Relaxed structures: InAlN2

In InAlN2, one N atom in 16 (next to 1 Al and 3 In) was replaced by C or As. All runs used one cell of 32 atoms, in which the atoms and the lattice relaxed.

InAlN2 (R3m), relaxed in SG4 (VASP):
{"group": "R3m", "cell": {"a": 3.296, "c": 32.802}, "sites": [["Al", "3a", 0, 0, 0.2535], ["Al", "3a", 0, 0, 0.9953], ["In", "3a", 0, 0, 0.5037], ["In", "3a", 0, 0, 0.7452], ["N", "3a", 0, 0, 0.1969], ["N", "3a", 0, 0, 0.4388], ["N", "3a", 0, 0, 0.6789], ["N", "3a", 0, 0, 0.9378]]}

InAlN2 (R3m), relaxed in r2SCAN+D3(BJ)-ATM (our DFT code):
{"group": "R3m", "cell": {"a": 3.293, "c": 32.822}, "sites": [["Al", "3a", 0, 0, 0.2534], ["Al", "3a", 0, 0, 0.9952], ["In", "3a", 0, 0, 0.5037], ["In", "3a", 0, 0, 0.7452], ["N", "3a", 0, 0, 0.197], ["N", "3a", 0, 0, 0.4388], ["N", "3a", 0, 0, 0.6789], ["N", "3a", 0, 0, 0.9379]]}

InAlN2 (R3m), relaxed in HSE03 (our DFT code):
{"group": "R3m", "cell": {"a": 3.301, "c": 32.778}, "sites": [["Al", "3a", 0, 0, 0.2533], ["Al", "3a", 0, 0, 0.9952], ["In", "3a", 0, 0, 0.5038], ["In", "3a", 0, 0, 0.7455], ["N", "3a", 0, 0, 0.1967], ["N", "3a", 0, 0, 0.4387], ["N", "3a", 0, 0, 0.6791], ["N", "3a", 0, 0, 0.9378]]}

C substituting for N (next to 1 Al and 3 In) in InAlN2 (R3m), 1 in 16, relaxed in r2SCAN (our DFT code):
{"group": "R3m", "cell": {"a": 6.599, "c": 33.125}, "sites": [["Al", "3a", 0, 0, 0.2449], ["Al", "3a", 0, 0, 0.5047], ["Al", "9b", 0.0002, 0.5001, 0.2463], ["Al", "9b", 0.001, 0.5005, 0.5046], ["C", "3a", 0, 0, 0.3031], ["In", "3a", 0, 0, 0.7559], ["In", "3a", 0, 0, 0.996], ["In", "9b", 0.0001, 0.5001, 0.9975], ["In", "9b", 0.0007, 0.5003, 0.7548], ["N", "3a", 0, 0, 0.0607], ["N", "3a", 0, 0, 0.5618], ["N", "3a", 0, 0, 0.8212], ["N", "9b", 0.0002, 0.5001, 0.8209], ["N", "9b", 0.0016, 0.5008, 0.303], ["N", "9b", 0.0023, 0.5012, 0.5614], ["N", "9b", 0.168, 0.3361, 0.3953]]}

C substituting for N (next to 1 Al and 3 In) in InAlN2 (R3m), 1 in 16, relaxed in PBEsol (our DFT code):
{"group": "R3m", "cell": {"a": 6.596, "c": 33.069}, "sites": [["Al", "3a", 0, 0, 0.4955], ["Al", "3a", 0, 0, 0.7551], ["Al", "9b", 0.1668, 0.3335, 0.087], ["Al", "9b", 0.1671, 0.3343, 0.8289], ["C", "3a", 0, 0, 0.6967], ["In", "3a", 0, 0, 0.0039], ["In", "3a", 0, 0, 0.2441], ["In", "9b", 0.1669, 0.3338, 0.3357], ["In", "9b", 0.167, 0.334, 0.5786], ["N", "3a", 0, 0, 0.1789], ["N", "3a", 0, 0, 0.4381], ["N", "3a", 0, 0, 0.9393], ["N", "9b", 0.0028, 0.5014, 0.938], ["N", "9b", 0.1668, 0.3336, 0.5126], ["N", "9b", 0.1675, 0.335, 0.0301], ["N", "9b", 0.1679, 0.3358, 0.7719]]}

C substituting for N (next to 1 Al and 3 In) in InAlN2 (R3m), 1 in 16, relaxed in SG4 (VASP):
{"group": "R3m", "cell": {"a": 6.584, "c": 33.048}, "sites": [["Al", "3a", 0, 0, 0.2448], ["Al", "3a", 0, 0, 0.5046], ["Al", "9b", 0.0002, 0.5001, 0.2462], ["Al", "9b", 0.0009, 0.5004, 0.5045], ["C", "3a", 0, 0, 0.3031], ["In", "3a", 0, 0, 0.7561], ["In", "3a", 0, 0, 0.996], ["In", "9b", 0.0006, 0.5003, 0.9976], ["In", "9b", 0.0008, 0.5004, 0.7549], ["N", "3a", 0, 0, 0.0606], ["N", "3a", 0, 0, 0.5619], ["N", "3a", 0, 0, 0.8213], ["N", "9b", 0.0002, 0.5001, 0.8209], ["N", "9b", 0.0019, 0.501, 0.303], ["N", "9b", 0.0024, 0.5012, 0.5615], ["N", "9b", 0.1681, 0.3362, 0.3953]]}

C substituting for N (next to 1 Al and 3 In) in InAlN2 (R3m), 1 in 16, relaxed in r2SCAN+D3(BJ)-ATM (our DFT code):
{"group": "R3m", "cell": {"a": 6.582, "c": 33.062}, "sites": [["Al", "3a", 0, 0, 0.2448], ["Al", "3a", 0, 0, 0.5047], ["Al", "9b", 0.0002, 0.5001, 0.2463], ["Al", "9b", 0.0009, 0.5005, 0.5046], ["C", "3a", 0, 0, 0.3031], ["In", "3a", 0, 0, 0.756], ["In", "3a", 0, 0, 0.996], ["In", "9b", 0.0001, 0.5001, 0.9976], ["In", "9b", 0.0007, 0.5004, 0.7548], ["N", "3a", 0, 0, 0.0606], ["N", "3a", 0, 0, 0.5618], ["N", "3a", 0, 0, 0.8212], ["N", "9b", 0.0002, 0.5001, 0.8209], ["N", "9b", 0.0017, 0.5009, 0.3029], ["N", "9b", 0.0023, 0.5012, 0.5614], ["N", "9b", 0.1681, 0.3361, 0.3953]]}

C substituting for N (next to 1 Al and 3 In) in InAlN2 (R3m), 1 in 16, relaxed in HSE06 (VASP):
{"group": "R3m", "cell": {"a": 6.594, "c": 33.01}, "sites": [["Al", "3a", 0, 0, 0.4953], ["Al", "3a", 0, 0, 0.7552], ["Al", "9b", 0.1668, 0.3335, 0.0869], ["Al", "9b", 0.1672, 0.3344, 0.8288], ["C", "3a", 0, 0, 0.6968], ["In", "3a", 0, 0, 0.0039], ["In", "3a", 0, 0, 0.2443], ["In", "9b", 0.1667, 0.3335, 0.3358], ["In", "9b", 0.167, 0.3339, 0.5787], ["N", "3a", 0, 0, 0.1791], ["N", "3a", 0, 0, 0.438], ["N", "3a", 0, 0, 0.9392], ["N", "9b", 0.0026, 0.5013, 0.9379], ["N", "9b", 0.1668, 0.3335, 0.5127], ["N", "9b", 0.1674, 0.3348, 0.03], ["N", "9b", 0.1679, 0.3358, 0.7719]]}

As substituting for N (next to 1 Al and 3 In) in InAlN2 (R3m), 1 in 16, relaxed in r2SCAN (our DFT code):
{"group": "R3m", "cell": {"a": 6.692, "c": 33.552}, "sites": [["Al", "3a", 0, 0, 0.236], ["Al", "3a", 0, 0, 0.5044], ["Al", "9b", 0.0033, 0.5016, 0.2465], ["Al", "9b", 0.0042, 0.5021, 0.5037], ["As", "3a", 0, 0, 0.3035], ["In", "3a", 0, 0, 0.7584], ["In", "3a", 0, 0, 0.9942], ["In", "9b", 0.004, 0.502, 0.7545], ["In", "9b", 0.1833, 0.3666, 0.3348], ["N", "3a", 0, 0, 0.0597], ["N", "3a", 0, 0, 0.5612], ["N", "3a", 0, 0, 0.8218], ["N", "9b", 0.0009, 0.5005, 0.8205], ["N", "9b", 0.0018, 0.5009, 0.3025], ["N", "9b", 0.0041, 0.502, 0.5597], ["N", "9b", 0.1702, 0.3404, 0.3982]]}

As substituting for N (next to 1 Al and 3 In) in InAlN2 (R3m), 1 in 16, relaxed in PBEsol (our DFT code):
{"group": "R3m", "cell": {"a": 6.685, "c": 33.524}, "sites": [["Al", "3a", 0, 0, 0.4957], ["Al", "3a", 0, 0, 0.7647], ["Al", "9b", 0.1682, 0.3364, 0.0869], ["Al", "9b", 0.1689, 0.3377, 0.8299], ["As", "3a", 0, 0, 0.697], ["In", "3a", 0, 0, 0.0055], ["In", "3a", 0, 0, 0.2417], ["In", "9b", 0.0328, 0.5164, 0.9984], ["In", "9b", 0.1687, 0.3374, 0.5788], ["N", "3a", 0, 0, 0.1784], ["N", "3a", 0, 0, 0.4386], ["N", "3a", 0, 0, 0.9402], ["N", "9b", 0.0066, 0.5033, 0.9351], ["N", "9b", 0.1672, 0.3344, 0.5129], ["N", "9b", 0.1674, 0.3348, 0.0306], ["N", "9b", 0.1691, 0.3383, 0.7736]]}

As substituting for N (next to 1 Al and 3 In) in InAlN2 (R3m), 1 in 16, relaxed in SG4 (VASP):
{"group": "R3m", "cell": {"a": 6.672, "c": 33.511}, "sites": [["Al", "3a", 0, 0, 0.4956], ["Al", "3a", 0, 0, 0.7651], ["Al", "9b", 0.1683, 0.3366, 0.0869], ["Al", "9b", 0.1689, 0.3379, 0.8298], ["As", "3a", 0, 0, 0.6974], ["In", "3a", 0, 0, 0.0057], ["In", "3a", 0, 0, 0.2415], ["In", "9b", 0.0326, 0.5163, 0.9983], ["In", "9b", 0.1689, 0.3377, 0.5786], ["N", "3a", 0, 0, 0.1782], ["N", "3a", 0, 0, 0.4387], ["N", "3a", 0, 0, 0.9404], ["N", "9b", 0.0066, 0.5033, 0.9351], ["N", "9b", 0.1672, 0.3345, 0.5127], ["N", "9b", 0.1677, 0.3353, 0.0308], ["N", "9b", 0.1693, 0.3386, 0.7736]]}

As substituting for N (next to 1 Al and 3 In) in InAlN2 (R3m), 1 in 16, relaxed in r2SCAN+D3(BJ)-ATM (our DFT code):
{"group": "R3m", "cell": {"a": 6.674, "c": 33.488}, "sites": [["Al", "3a", 0, 0, 0.236], ["Al", "3a", 0, 0, 0.5044], ["Al", "9b", 0.0032, 0.5016, 0.2464], ["Al", "9b", 0.0042, 0.5021, 0.5037], ["As", "3a", 0, 0, 0.3034], ["In", "3a", 0, 0, 0.7585], ["In", "3a", 0, 0, 0.9941], ["In", "9b", 0.0041, 0.5021, 0.7545], ["In", "9b", 0.1833, 0.3666, 0.3348], ["N", "3a", 0, 0, 0.0596], ["N", "3a", 0, 0, 0.5612], ["N", "3a", 0, 0, 0.8219], ["N", "9b", 0.0009, 0.5005, 0.8205], ["N", "9b", 0.0019, 0.501, 0.3024], ["N", "9b", 0.0042, 0.5021, 0.5597], ["N", "9b", 0.1702, 0.3403, 0.3982]]}

As substituting for N (next to 1 Al and 3 In) in InAlN2 (R3m), 1 in 16, relaxed in HSE03 (our DFT code):
{"group": "R3m", "cell": {"a": 6.698, "c": 33.391}, "sites": [["Al", "3a", 0, 0, 0.4956], ["Al", "3a", 0, 0, 0.7639], ["Al", "9b", 0.1684, 0.3369, 0.0865], ["Al", "9b", 0.169, 0.3379, 0.8297], ["As", "3a", 0, 0, 0.6964], ["In", "3a", 0, 0, 0.006], ["In", "3a", 0, 0, 0.2418], ["In", "9b", 0.0319, 0.5159, 0.9989], ["In", "9b", 0.1685, 0.337, 0.5792], ["N", "3a", 0, 0, 0.1784], ["N", "3a", 0, 0, 0.4386], ["N", "3a", 0, 0, 0.9401], ["N", "9b", 0.0072, 0.5036, 0.9351], ["N", "9b", 0.1671, 0.3341, 0.5131], ["N", "9b", 0.1677, 0.3353, 0.0304], ["N", "9b", 0.1688, 0.3376, 0.7736]]}

As substituting for N (next to 1 Al and 3 In) in InAlN2 (R3m), 1 in 16, relaxed in HSE06 (VASP):
{"group": "R3m", "cell": {"a": 6.696, "c": 33.376}, "sites": [["Al", "3a", 0, 0, 0.4956], ["Al", "3a", 0, 0, 0.7638], ["Al", "9b", 0.1684, 0.3369, 0.0865], ["Al", "9b", 0.169, 0.3379, 0.8296], ["As", "3a", 0, 0, 0.6964], ["In", "3a", 0, 0, 0.006], ["In", "3a", 0, 0, 0.2418], ["In", "9b", 0.0315, 0.5157, 0.9989], ["In", "9b", 0.1685, 0.337, 0.5792], ["N", "3a", 0, 0, 0.1784], ["N", "3a", 0, 0, 0.4386], ["N", "3a", 0, 0, 0.9401], ["N", "9b", 0.0073, 0.5037, 0.9351], ["N", "9b", 0.1671, 0.3341, 0.5131], ["N", "9b", 0.1677, 0.3355, 0.0304], ["N", "9b", 0.1688, 0.3376, 0.7735]]}
